Relaxed structures from a DFT study of Sb on Al's site in AlN (P63mc)

They can include metastable forms and reference structures, such as a clean host or a free molecule. Learned potentials proposed many of the starting structures, and made any amorphous part.

A periodic cell (Al31N32Sb, charge +2), relaxed in r2SCAN:
64
Lattice="7.7677 2.6908 -4.9791 -1.5535 8.0724 -4.9791 7.7677 2.6908 4.9791" pbc="T T T"
N 4.662 9.879 -8.056
N 7.767 9.874 -8.053
Al 6.212 8.977 -7.463
N 4.669 6.272 -5.564
N 7.764 6.371 -5.603
N 3.126 8.962 -5.571
N 6.219 8.98 -5.569
N 9.317 8.981 -5.57
N 10.862 11.656 -5.571
Al 4.589 4.505 -4.956
Sb 7.771 4.485 -4.99
Al 3.11 7.175 -4.974
Al 6.158 7.227 -4.958
Al 9.368 7.226 -4.961
Al 4.668 9.86 -4.972
Al 7.767 9.861 -4.968
Al 10.868 9.869 -4.976
Al 12.406 12.489 -4.96
N 1.561 4.494 -3.078
N 4.664 4.483 -3.07
N 10.867 4.48 -3.075
N 3.109 7.173 -3.081
N 6.216 7.171 -3.071
N 9.309 7.168 -3.077
N 12.405 7.18 -3.076
N 4.656 9.854 -3.077
N 7.768 9.851 -3.074
N 10.872 9.867 -3.077
N 13.966 9.882 -3.078
N 7.767 4.485 -2.986
Al 3.102 3.586 -2.484
Al 1.565 6.283 -2.488
Al 4.655 6.281 -2.48
Al 10.864 6.275 -2.485
Al 3.108 8.956 -2.489
Al 6.211 8.971 -2.484
Al 9.33 8.969 -2.488
Al 12.422 8.973 -2.489
Al 10.88 11.653 -2.489
Al 6.161 3.561 -2.426
Al 9.373 3.557 -2.424
Al 7.764 6.338 -2.425
N 1.638 0.847 -0.623
N 3.101 3.583 -0.582
N 13.902 6.235 -0.624
N 4.651 6.282 -0.587
N 10.866 6.269 -0.59
N 6.214 8.976 -0.583
N 9.338 8.956 -0.591
N 6.212 3.592 -0.55
N 9.313 3.593 -0.548
N 7.761 6.276 -0.549
Al 3.183 1.81 0.02
Al 4.65 4.502 0.008
Al 7.762 4.486 0.033
Al 10.88 4.487 0.01
Al 6.192 7.175 0.006
Al 9.328 7.171 0.006
Al 7.791 9.79 0.02
N 10.888 4.491 1.904
N 7.765 4.486 1.958
Al 6.179 3.574 2.411
Al 9.352 3.57 2.412
Al 7.762 6.315 2.409

A periodic cell (Al31N32Sb), relaxed in r2SCAN:
64
Lattice="7.7677 2.6908 -4.9791 -1.5535 8.0724 -4.9791 7.7677 2.6908 4.9791" pbc="T T T"
N 4.663 9.903 -8.056
N 7.775 9.891 -8.056
Al 3.118 8.97 -7.458
Al 6.213 8.997 -7.461
N 7.757 6.402 -5.719
N 4.667 6.274 -5.551
N 3.122 8.945 -5.564
N 6.214 8.989 -5.564
N 9.335 8.963 -5.562
N 10.886 11.651 -5.561
Al 3.115 7.17 -4.965
Al 6.202 7.205 -4.985
Al 9.319 7.191 -4.983
Al 10.871 9.868 -4.974
Al 12.413 12.551 -4.983
Sb 7.769 4.482 -4.927
Al 4.649 9.833 -4.941
Al 7.785 9.828 -4.94
N 1.59 4.508 -3.068
N 4.684 4.477 -3.076
N 10.856 4.465 -3.076
N 3.115 7.171 -3.071
N 6.233 7.158 -3.076
N 9.289 7.154 -3.077
N 12.374 7.197 -3.065
N 4.658 9.823 -3.068
N 7.767 9.821 -3.065
N 10.866 9.871 -3.076
N 13.937 9.901 -3.065
Al 3.115 3.592 -2.474
Al 1.562 6.284 -2.477
Al 4.671 6.272 -2.486
Al 10.849 6.264 -2.482
Al 3.106 8.958 -2.476
Al 6.214 8.959 -2.474
Al 9.326 8.959 -2.48
Al 12.414 8.977 -2.473
Al 6.175 3.572 -2.329
Al 9.358 3.566 -2.329
Al 7.761 6.318 -2.329
N 7.767 4.484 -2.246
N 1.667 0.83 -0.739
N 13.868 6.225 -0.741
N 3.079 3.578 -0.577
N 4.656 6.28 -0.587
N 10.856 6.268 -0.585
N 6.208 8.998 -0.577
N 9.35 8.968 -0.586
N 6.096 3.531 -0.444
N 9.428 3.525 -0.443
N 7.757 6.408 -0.444
Al 7.763 4.487 -0.216
Al 3.143 1.783 -0.008
Al 4.606 4.497 0.038
Al 10.916 4.488 0.039
Al 6.176 7.215 0.038
Al 9.343 7.202 0.038
Al 12.395 7.17 -0.006
Al 7.795 9.839 -0.008
N 7.763 4.487 1.82
N 10.914 4.506 1.914
Al 6.199 3.585 2.341
Al 9.329 3.583 2.345
Al 7.762 6.292 2.341

A periodic cell (Al31N32Sb, charge -4), relaxed in r2SCAN:
64
Lattice="7.7677 2.6908 -4.9791 -1.5535 8.0724 -4.9791 7.7677 2.6908 4.9791" pbc="T T T"
N 7.816 9.787 -7.979
N 4.644 9.855 -8.011
Al 6.221 8.945 -7.434
Al 3.078 8.975 -7.433
N 7.744 6.785 -5.89
N 4.64 6.288 -5.558
N 6.161 9.016 -5.564
N 9.407 8.95 -5.526
N 3.085 8.968 -5.542
N 10.936 11.599 -5.526
Al 9.264 7.096 -4.966
Al 3.08 7.191 -4.961
Al 6.235 7.172 -5.006
Al 4.618 9.842 -4.971
Al 7.799 9.789 -5.018
Al 12.467 12.646 -4.966
Al -0.047 7.266 -4.946
Al 10.893 9.856 -4.943
Sb 7.992 4.364 -4.474
N 7.765 9.796 -3.156
N 1.62 4.482 -3.127
N 4.666 4.475 -3.078
N 3.12 7.168 -3.063
N 6.223 7.174 -3.079
N 12.359 7.241 -3.139
N 4.694 9.809 -3.127
N 13.889 9.89 -3.14
N 10.966 4.482 -2.999
N 9.321 7.193 -3.032
N 10.855 9.877 -3.045
Al 3.106 3.569 -2.503
Al 4.676 6.268 -2.508
Al 10.895 6.282 -2.456
Al 6.228 8.979 -2.504
Al 9.3 8.991 -2.456
Al 12.408 8.98 -2.478
Al 6.189 3.563 -2.392
Al 9.362 3.563 -2.441
Al 1.584 6.211 -2.425
Al 7.774 6.318 -2.388
Al 3.178 8.975 -2.428
N 7.747 4.501 -2.171
N 1.839 0.727 -0.939
N 13.547 6.055 -0.907
N 3.084 3.575 -0.612
N 4.662 6.278 -0.62
N 10.811 6.298 -0.585
N 6.211 8.993 -0.612
N 9.312 8.986 -0.565
N 6.077 3.536 -0.479
N 9.443 3.516 -0.492
N 7.745 6.422 -0.477
Al 7.759 4.489 -0.221
Al 2.996 1.785 0.035
Al 4.59 4.496 -0.01
Al 10.955 4.493 -0.037
Al 6.17 7.229 -0.009
Al 9.322 7.222 0.009
Al 12.442 7.157 -0.027
N 7.747 4.494 1.771
N 10.932 4.518 1.825
Al 9.335 3.577 2.276
Al 6.17 3.579 2.353
Al 7.753 6.318 2.354

A periodic cell (Al31N32Sb, charge -3, atomic moments summing to 0.5 μB), relaxed in r2SCAN:
64
Lattice="7.7677 2.6908 -4.9791 -1.5535 8.0724 -4.9791 7.7677 2.6908 4.9791" pbc="T T T"
N 4.652 9.88 -8.043
N 7.8 9.854 -8.031
Al 3.092 8.985 -7.45
Al 6.215 8.984 -7.467
N 7.729 6.551 -5.817
N 4.639 6.287 -5.563
N 3.097 8.966 -5.558
N 6.196 8.991 -5.585
N 9.361 8.917 -5.546
N 10.906 11.586 -5.535
Al 9.277 7.075 -4.95
Al -0.011 7.216 -4.987
Al 3.09 7.192 -4.966
Al 6.218 7.17 -5.009
Al 4.636 9.835 -4.98
Al 7.798 9.8 -4.988
Al 10.87 9.836 -4.959
Al 12.428 12.619 -4.994
Sb 7.999 4.529 -4.55
N 1.587 4.497 -3.103
N 4.669 4.482 -3.086
N 3.118 7.172 -3.068
N 6.232 7.172 -3.082
N 12.367 7.242 -3.137
N 4.695 9.803 -3.132
N 7.77 9.808 -3.124
N 10.861 9.884 -3.06
N 13.911 9.907 -3.119
N 10.951 4.483 -3.013
N 9.333 7.208 -3.022
Al 3.105 3.587 -2.501
Al 1.576 6.248 -2.455
Al 4.677 6.272 -2.507
Al 10.899 6.287 -2.452
Al 6.226 8.974 -2.499
Al 9.318 8.991 -2.459
Al 12.411 8.984 -2.484
Al 6.194 3.578 -2.4
Al 9.381 3.584 -2.39
Al 7.791 6.318 -2.378
Al 3.169 8.976 -2.438
N 7.77 4.486 -2.182
N 1.79 0.754 -0.863
N 13.553 6.058 -0.895
N 3.095 3.584 -0.617
N 4.658 6.279 -0.617
N 10.802 6.288 -0.574
N 6.207 9 -0.603
N 9.326 8.98 -0.569
N 6.088 3.529 -0.486
N 9.445 3.51 -0.475
N 7.739 6.417 -0.472
Al 7.76 4.482 -0.219
Al 3.038 1.802 0.027
Al 4.603 4.493 -0.01
Al 10.944 4.49 -0.01
Al 6.165 7.228 -0.001
Al 9.317 7.214 0.019
Al 12.426 7.153 -0.032
N 7.747 4.482 1.776
N 10.917 4.519 1.857
Al 9.326 3.581 2.316
Al 7.744 6.292 2.347
Al 6.168 3.571 2.356

A periodic cell (Al31N32Sb, charge -1, atomic moments summing to 0.5 μB), relaxed in r2SCAN:
64
Lattice="7.7677 2.6908 -4.9791 -1.5535 8.0724 -4.9791 7.7677 2.6908 4.9791" pbc="T T T"
N 4.658 9.9 -8.066
N 7.775 9.893 -8.064
Al 3.11 8.978 -7.465
Al 6.207 8.998 -7.476
N 7.722 6.457 -5.755
N 4.652 6.277 -5.566
N 9.337 8.942 -5.567
N 3.107 8.953 -5.571
N 6.201 8.995 -5.583
N 10.888 11.627 -5.563
Al 9.305 7.142 -4.976
Al 3.105 7.176 -4.975
Al 6.189 7.205 -5.006
Al 4.637 9.839 -4.963
Al 7.785 9.814 -4.962
Al 10.865 9.856 -4.978
Al 12.41 12.58 -5.004
Sb 7.937 4.574 -4.805
N 1.58 4.503 -3.085
N 4.679 4.479 -3.091
N 10.892 4.469 -3.056
N 3.114 7.168 -3.078
N 6.237 7.153 -3.091
N 9.305 7.178 -3.06
N 12.375 7.207 -3.097
N 4.67 9.816 -3.098
N 7.766 9.813 -3.092
N 10.863 9.877 -3.079
N 13.926 9.906 -3.091
Al 3.113 3.592 -2.493
Al 1.562 6.274 -2.481
Al 4.672 6.267 -2.502
Al 10.865 6.273 -2.48
Al 3.128 8.96 -2.474
Al 6.215 8.96 -2.492
Al 9.325 8.97 -2.483
Al 12.411 8.977 -2.487
Al 6.184 3.578 -2.37
Al 9.378 3.575 -2.339
N 7.777 4.486 -2.252
Al 7.779 6.326 -2.34
N 1.704 0.773 -0.777
N 13.785 6.179 -0.781
N 3.09 3.583 -0.606
N 4.653 6.279 -0.606
N 10.841 6.27 -0.587
N 6.203 8.993 -0.595
N 9.346 8.963 -0.591
N 6.097 3.534 -0.475
N 9.428 3.519 -0.455
N 7.748 6.406 -0.456
Al 7.758 4.483 -0.216
Al 3.099 1.793 0
Al 4.607 4.495 0.014
Al 10.923 4.486 0.02
Al 6.166 7.217 0.018
Al 9.338 7.198 0.025
Al 12.417 7.157 -0.028
Al 7.787 9.834 -0.024
N 7.757 4.483 1.802
N 10.907 4.507 1.893
Al 9.322 3.575 2.337
Al 7.748 6.289 2.338
Al 6.192 3.58 2.37

A periodic cell (Al31N32Sb, charge +1, atomic moments summing to 0.7 μB), relaxed in r2SCAN:
64
Lattice="7.7677 2.6908 -4.9791 -1.5535 8.0724 -4.9791 7.7677 2.6908 4.9791" pbc="T T T"
N 4.659 9.883 -8.054
N 7.769 9.876 -8.052
Al 3.111 8.965 -7.463
Al 6.211 8.981 -7.464
N 4.668 6.274 -5.558
N 7.761 6.442 -5.647
N 3.137 8.961 -5.568
N 6.212 8.997 -5.569
N 9.328 8.985 -5.568
N 10.862 11.643 -5.568
Al 3.11 7.173 -4.976
Al 6.176 7.23 -4.968
Al 9.349 7.222 -4.97
Al 4.665 9.86 -4.962
Al 7.772 9.851 -4.964
Al 10.871 9.867 -4.972
Al 12.4 12.508 -4.969
Sb 7.77 4.48 -4.947
N 1.568 4.495 -3.077
N 4.664 4.483 -3.071
N 10.866 4.476 -3.073
N 3.107 7.174 -3.081
N 6.216 7.171 -3.071
N 9.303 7.167 -3.076
N 12.396 7.188 -3.079
N 4.657 9.847 -3.077
N 7.766 9.841 -3.078
N 10.869 9.868 -3.073
N 13.954 9.885 -3.079
N 7.764 4.486 -2.802
Al 3.103 3.586 -2.481
Al 1.562 6.281 -2.484
Al 4.656 6.28 -2.486
Al 10.861 6.273 -2.485
Al 3.108 8.958 -2.485
Al 6.211 8.971 -2.48
Al 9.326 8.966 -2.484
Al 12.418 8.974 -2.481
Al 6.164 3.565 -2.4
Al 9.365 3.56 -2.398
Al 7.76 6.332 -2.399
N 1.706 0.808 -0.67
N 13.833 6.2 -0.667
N 3.096 3.581 -0.579
N 4.652 6.282 -0.59
N 10.847 6.266 -0.591
N 9.342 8.947 -0.589
N 6.212 8.981 -0.579
N 6.187 3.585 -0.519
N 9.334 3.58 -0.518
N 7.754 6.301 -0.519
Al 3.173 1.794 0.01
Al 4.636 4.502 0.014
Al 7.761 4.487 0.002
Al 10.889 4.487 0.014
Al 6.185 7.187 0.013
Al 9.326 7.174 0.016
Al 12.361 7.182 0.011
Al 7.798 9.807 0.01
N 7.762 4.486 1.933
N 10.895 4.496 1.901
Al 6.176 3.574 2.411
Al 9.351 3.57 2.409
Al 7.76 6.316 2.411

A periodic cell (Al31N32Sb, charge -4), relaxed in r2SCAN:
64
Lattice="7.7677 2.6908 -4.9791 -1.5535 8.0724 -4.9791 7.7677 2.6908 4.9791" pbc="T T T"
N 7.773 9.893 -8.054
N 4.659 9.835 -8.038
Al 6.228 8.981 -7.454
Al 3.106 8.972 -7.446
N 4.575 6.335 -5.559
N 7.84 6.463 -5.619
N 9.351 8.923 -5.552
N 3.176 8.991 -5.559
N 6.255 8.966 -5.572
N 10.878 11.412 -5.512
Sb 7.147 4.246 -5.201
Al 6.227 7.116 -4.984
Al 3.061 7.228 -4.953
Al -0.056 7.289 -4.998
Al 7.824 9.843 -4.966
Al 4.713 9.869 -4.992
Al 12.365 12.49 -4.98
Al 9.356 7.153 -4.944
Al 10.876 9.742 -4.919
N 10.933 4.506 -3.05
N 3.106 7.213 -3.062
N 6.222 7.169 -3.08
N 9.357 7.191 -3.052
N 12.417 7.235 -3.136
N 4.725 9.842 -3.133
N 7.79 9.839 -3.085
N 13.958 9.879 -3.061
N 1.534 4.52 -3.039
N 4.602 4.502 -3.041
N 10.865 9.848 -3.031
Al 6.251 3.62 -2.552
Al 3.084 3.591 -2.478
N 7.86 4.533 -2.455
Al 1.562 6.298 -2.462
Al 4.653 6.287 -2.491
Al 6.233 8.971 -2.497
Al 12.427 8.968 -2.453
Al 9.402 3.6 -2.415
Al 7.8 6.33 -2.417
Al 10.952 6.288 -2.387
Al 3.179 9.05 -2.381
Al 9.32 8.967 -2.428
N 12.954 5.678 -0.934
N 1.874 0.847 -0.744
N 3.134 3.593 -0.579
N 6.188 3.55 -0.604
N 4.674 6.247 -0.593
N 6.2 8.951 -0.602
N 9.489 3.532 -0.542
N 7.705 6.403 -0.54
N 10.636 6.364 -0.535
N 9.279 9.006 -0.544
Al 7.836 4.502 -0.273
Al 3.171 1.809 0.013
Al 4.694 4.465 -0.017
Al 11.034 4.552 -0.044
Al 6.173 7.192 0.028
Al 12.323 7.174 0.003
Al 9.207 7.25 0.073
N 7.843 4.505 1.668
N 10.947 4.527 1.855
Al 9.356 3.621 2.411
Al 6.218 3.602 2.478
Al 7.761 6.222 2.479

A periodic cell (Al77N78Sb, charge +2), relaxed in r2SCAN:
156
Lattice="10.8748 2.6908 4.9791 6.2141 5.3816 -9.9581 -1.5535 8.0724 9.9581" pbc="T T T"
Al 7.823 6.247 -7.403
N 10.868 6.278 -5.557
N 4.665 6.279 -5.542
N 7.767 6.28 -5.539
Al 4.666 4.479 -4.954
Al 12.416 7.17 -4.963
Al 7.767 4.48 -4.947
Al 6.216 7.175 -4.939
Al 9.326 7.178 -4.947
N 4.665 4.485 -3.061
N 7.773 4.481 -3.054
N 6.218 7.175 -3.055
N 9.329 7.173 -3.055
N 12.43 7.176 -3.064
N 15.537 7.181 -3.074
N 7.772 9.862 -3.063
N 10.877 9.866 -3.072
N 13.988 9.866 -3.075
Al 3.115 3.59 -2.488
Al 6.217 3.584 -2.477
Al 4.663 6.28 -2.473
Al 7.772 6.277 -2.472
Al 10.879 6.274 -2.469
Al 13.976 6.27 -2.477
Al 6.218 8.969 -2.472
Al 9.327 8.969 -2.475
Al 12.419 8.968 -2.475
Al 15.481 8.938 -2.426
N 1.635 0.851 -0.625
N 3.102 3.583 -0.581
N 6.211 3.581 -0.578
N 4.659 6.28 -0.576
N 7.767 6.28 -0.576
N 10.881 6.279 -0.56
N 13.991 6.282 -0.582
N 6.216 8.972 -0.575
N 9.33 8.97 -0.579
N 12.436 8.975 -0.582
N 4.661 11.669 -0.581
N 7.783 11.652 -0.585
N 10.883 11.658 -0.583
N 13.989 11.657 -0.579
Al 3.189 1.811 0.022
Al 1.61 4.544 0.021
Al 4.67 4.491 0.008
Al 7.758 4.488 -0.005
Al 10.879 4.482 -0.003
Al 3.114 7.189 0.01
Al 6.213 7.177 0.01
Al 9.316 7.181 -0.003
Al 12.443 7.184 -0.002
Al 4.662 9.857 0.011
Al 7.777 9.855 0.01
Al 10.881 9.869 0.01
Al 13.981 9.871 0.025
Al 6.238 12.48 0.024
Al 9.337 12.548 0.011
Al 12.432 12.552 0.011
N 3.103 1.792 1.906
N 1.55 4.481 1.904
N 4.652 4.484 1.905
N 7.753 4.489 1.9
N 10.876 4.485 1.941
N 3.108 7.177 1.906
N 6.211 7.178 1.909
N 9.31 7.185 1.902
N 12.441 7.185 1.901
N 4.661 9.872 1.907
N 7.764 9.871 1.908
N 10.875 9.866 1.91
N 13.987 9.87 1.917
N 6.213 12.563 1.907
N 9.32 12.558 1.91
N 12.428 12.552 1.91
N 15.538 12.556 1.918
N 0.001 1.796 1.981
Al 9.291 3.571 2.401
Al 10.875 6.315 2.401
Al 3.11 3.59 2.509
Al 6.201 3.585 2.491
Al 1.56 6.29 2.503
Al 4.66 6.28 2.499
Al 7.759 6.284 2.488
Al 3.11 8.97 2.499
Al 6.213 8.971 2.5
Al 9.318 8.982 2.491
Al 12.433 8.983 2.492
Al 4.661 11.654 2.511
Al 7.776 11.655 2.507
Al 10.874 11.659 2.498
Al 13.982 11.662 2.503
Al 9.332 14.345 2.505
Al 12.422 14.34 2.49
N 9.242 3.543 4.354
N 0.001 3.584 4.417
N 3.1 3.582 4.401
N 6.198 3.58 4.393
N 1.561 6.271 4.396
N 4.662 6.274 4.397
N 7.773 6.275 4.395
N 10.875 6.371 4.354
N 3.114 8.967 4.396
N 6.219 8.972 4.399
N 9.318 8.987 4.394
N 12.428 8.988 4.394
N 4.664 11.664 4.403
N 7.764 11.669 4.402
N 10.868 11.663 4.399
N 13.979 11.67 4.402
N 12.413 14.344 4.393
Al 1.559 4.485 5.005
Al 4.646 4.485 4.99
Al 7.689 4.505 5.001
Sb 10.875 4.484 4.959
Al 3.112 7.175 4.986
Al 6.203 7.182 4.985
Al 9.264 7.234 5
Al 1.569 9.869 4.974
Al 4.664 9.866 4.988
Al 7.76 9.881 4.992
Al 10.872 9.879 4.993
Al 12.418 12.548 4.992
Al 9.319 12.559 4.998
Al 13.959 15.172 5.001
N 0.006 7.161 6.879
N 3.111 7.174 6.885
N 6.219 7.172 6.883
N 9.326 7.173 6.884
N 1.57 9.871 6.878
N 4.669 9.867 6.885
N 7.77 9.868 6.891
N 10.878 9.867 6.892
N 9.324 12.556 6.9
N 12.429 12.556 6.891
Al 0.033 8.952 7.38
Al 1.566 6.27 7.472
Al 4.664 6.278 7.477
Al 7.763 6.283 7.488
Al 10.875 6.344 7.533
Al 3.124 8.965 7.467
Al 6.218 8.966 7.475
Al 9.322 8.981 7.481
Al 7.773 11.659 7.489
Al 10.877 11.661 7.485
N 3.124 8.96 9.37
N 6.22 8.962 9.374
N 9.327 8.96 9.375
N 7.769 11.657 9.398
N 10.88 11.656 9.394
Al 9.317 7.174 9.984
Al 4.677 9.86 9.965
Al 7.771 9.85 9.954
Al 10.882 9.851 9.955
N 4.66 9.866 11.865
N 7.766 9.853 11.858
Al 9.324 8.964 12.449

A periodic cell (Al77N78Sb), relaxed in r2SCAN:
156
Lattice="10.8748 2.6908 4.9791 6.2141 5.3816 -9.9581 -1.5535 8.0724 9.9581" pbc="T T T"
Al 7.805 6.261 -7.309
N 6.215 7.179 -7.241
N 10.892 6.284 -5.568
N 4.549 6.221 -5.438
N 7.874 6.221 -5.432
Al 6.211 7.181 -5.175
Al 12.432 7.18 -4.985
Al 4.644 4.456 -4.934
Al 9.358 7.183 -4.931
N 6.209 7.182 -3.147
N 12.436 7.184 -3.084
N 15.538 7.206 -3.086
N 7.79 9.883 -3.05
N 10.884 9.877 -3.09
N 14.004 9.86 -3.09
N 4.659 4.463 -3.049
N 7.767 4.46 -3.047
N 9.346 7.193 -3.047
Al 7.751 6.292 -2.55
Al 3.099 3.584 -2.496
Al 6.21 3.574 -2.481
Al 4.67 6.291 -2.539
Al 10.885 6.283 -2.486
Al 13.988 6.285 -2.499
Al 6.212 8.961 -2.539
Al 9.334 8.984 -2.48
Al 12.431 8.979 -2.495
Al 15.498 8.954 -2.335
N 3.088 3.582 -0.591
N 6.201 3.581 -0.59
N 4.657 6.282 -0.616
N 7.755 6.29 -0.634
N 10.88 6.283 -0.589
N 13.981 6.266 -0.608
N 6.208 8.976 -0.616
N 9.32 8.981 -0.59
N 12.408 8.984 -0.6
N 4.662 11.685 -0.591
N 7.777 11.659 -0.591
N 10.874 11.665 -0.596
N 13.983 11.663 -0.585
Al 3.142 1.793 -0.001
Al 4.651 4.493 -0.019
Al 7.749 4.504 -0.046
Al 10.877 4.485 -0.035
Al 3.115 7.186 -0.019
Al 6.207 7.182 -0.031
Al 9.304 7.181 -0.046
Al 12.443 7.189 -0.028
Al 4.665 9.876 -0.017
Al 7.76 9.862 -0.017
Al 10.865 9.873 -0.002
Al 13.942 9.876 0.048
Al 6.235 12.536 0.001
Al 9.326 12.558 -0.001
N 3.087 1.785 1.899
N 1.53 4.475 1.894
N 4.64 4.485 1.886
N 7.741 4.502 1.85
N 10.873 4.487 1.869
N 3.107 7.179 1.883
N 6.205 7.183 1.879
N 9.297 7.189 1.85
N 12.444 7.191 1.863
N 4.661 9.887 1.887
N 7.757 9.876 1.886
N 10.866 9.87 1.898
N 13.956 9.887 1.932
N 6.214 12.587 1.9
N 9.317 12.563 1.899
N 12.416 12.563 1.896
N 15.51 12.575 1.933
Al 9.288 3.583 2.372
Al 10.87 6.311 2.371
Al 3.09 3.584 2.492
Al 6.201 3.596 2.468
Al 1.558 6.281 2.479
Al 4.657 6.282 2.472
Al 7.759 6.286 2.458
Al 3.113 8.975 2.47
Al 6.208 8.976 2.474
Al 9.309 8.975 2.468
Al 12.42 8.975 2.491
Al 4.66 11.681 2.493
Al 7.764 11.664 2.489
Al 10.868 11.663 2.488
Al 13.967 11.674 2.506
Al 9.319 14.355 2.493
Al 12.423 14.354 2.479
N 9.201 3.528 4.246
N 10.871 6.415 4.245
N 3.099 3.589 4.393
N 6.195 3.591 4.373
N 1.575 6.295 4.375
N 4.665 6.282 4.375
N 7.773 6.278 4.369
N 3.118 8.974 4.368
N 6.215 8.969 4.377
N 9.314 8.983 4.373
N 12.427 8.987 4.389
N 7.772 11.648 4.387
N 4.661 11.668 4.394
N 10.869 11.664 4.387
N 13.977 11.675 4.399
N 12.422 14.344 4.38
N -0.003 3.719 4.52
Al 1.562 9.864 4.946
Al 1.572 4.52 5.024
Al 4.651 4.491 4.97
Al 7.727 4.488 4.967
Al 3.117 7.187 4.967
Al 6.215 7.177 4.967
Al 9.303 7.209 4.965
Al 12.437 7.211 4.975
Al 4.664 9.869 4.968
Al 7.765 9.866 4.97
Al 10.869 9.874 4.972
Al 6.228 12.528 5.026
Al 9.316 12.562 4.977
Al 12.42 12.556 4.977
Al 13.962 15.226 4.973
Sb 10.869 4.491 5.065
N 0 7.157 6.841
N 1.569 9.874 6.839
N 3.112 7.182 6.87
N 6.227 7.17 6.868
N 9.341 7.162 6.866
N 4.665 9.859 6.867
N 7.771 9.861 6.869
N 10.874 9.866 6.871
N 9.322 12.56 6.879
N 12.428 12.563 6.873
Al 0.021 8.957 7.358
Al 1.558 6.287 7.469
Al 4.666 6.284 7.462
Al 7.782 6.273 7.471
Al 3.111 8.972 7.456
Al 6.216 8.964 7.455
Al 9.322 8.965 7.457
Al 7.771 11.655 7.47
Al 10.877 11.66 7.458
Al 10.873 6.325 7.623
N 0.113 8.909 9.232
N 9.308 8.98 9.348
N 3.121 8.969 9.359
N 6.21 8.968 9.353
N 7.762 11.664 9.367
N 10.877 11.653 9.358
Al 10.876 9.849 9.926
Al 7.761 9.864 9.93
Al 6.212 7.178 9.954
Al 9.297 7.21 10.005
Al 4.666 9.867 9.954
N 7.761 9.854 11.82
N 4.655 9.87 11.852
Al 9.317 8.983 12.442
